Relaxed structures: NaY2CuS4

A uniaxial stress strained NaY2CuS4 along [001]. Positive strain is tensile. The atoms and the rest of the lattice relaxed, so that the only stress is the imposed one.

NaY2CuS4 (Cmcm), -0.75% uniaxial strain along [001], relaxed in PBEsol:
{"group": "Cmcm", "cell": {"a": 3.857, "b": 12.927, "c": 13.369}, "sites": [["Cu", "4c", 0, 0.1563, 0.75], ["Na", "4c", 0, 0.1123, 0.25], ["S", "4a", 0, 0, 0], ["S", "4c", 0, 0.4444, 0.25], ["S", "8f", 0, 0.269, 0.6171], ["Y", "8f", 0, 0.3652, 0.0647]]}

NaY2CuS4 (Cmcm), +0.75% uniaxial strain along [001], relaxed in PBEsol:
{"group": "Cmcm", "cell": {"a": 3.851, "b": 12.83, "c": 13.571}, "sites": [["Cu", "4c", 0, 0.1598, 0.75], ["Na", "4c", 0, 0.112, 0.25], ["S", "4a", 0, 0, 0], ["S", "4c", 0, 0.4423, 0.25], ["S", "8f", 0, 0.2706, 0.6163], ["Y", "8f", 0, 0.3651, 0.0659]]}

NaY2CuS4 (Cmcm), +1.5% uniaxial strain along [001], relaxed in PBEsol:
{"group": "Cmcm", "cell": {"a": 3.849, "b": 12.782, "c": 13.673}, "sites": [["Cu", "4c", 0, 0.1614, 0.75], ["Na", "4c", 0, 0.1119, 0.25], ["S", "4a", 0, 0, 0], ["S", "4c", 0, 0.4413, 0.25], ["S", "8f", 0, 0.2713, 0.6159], ["Y", "8f", 0, 0.3651, 0.0664]]}

NaY2CuS4 (Cmcm), +1.5% uniaxial strain along [001], other dimensions held, relaxed in PBEsol:
{"group": "Cmcm", "cell": {"a": 3.854, "b": 12.879, "c": 13.673}, "sites": [["Cu", "4c", 0, 0.1612, 0.75], ["Na", "4c", 0, 0.1116, 0.25], ["S", "4a", 0, 0, 0], ["S", "4c", 0, 0.4407, 0.25], ["S", "8f", 0, 0.2703, 0.6157], ["Y", "8f", 0, 0.3652, 0.0661]]}
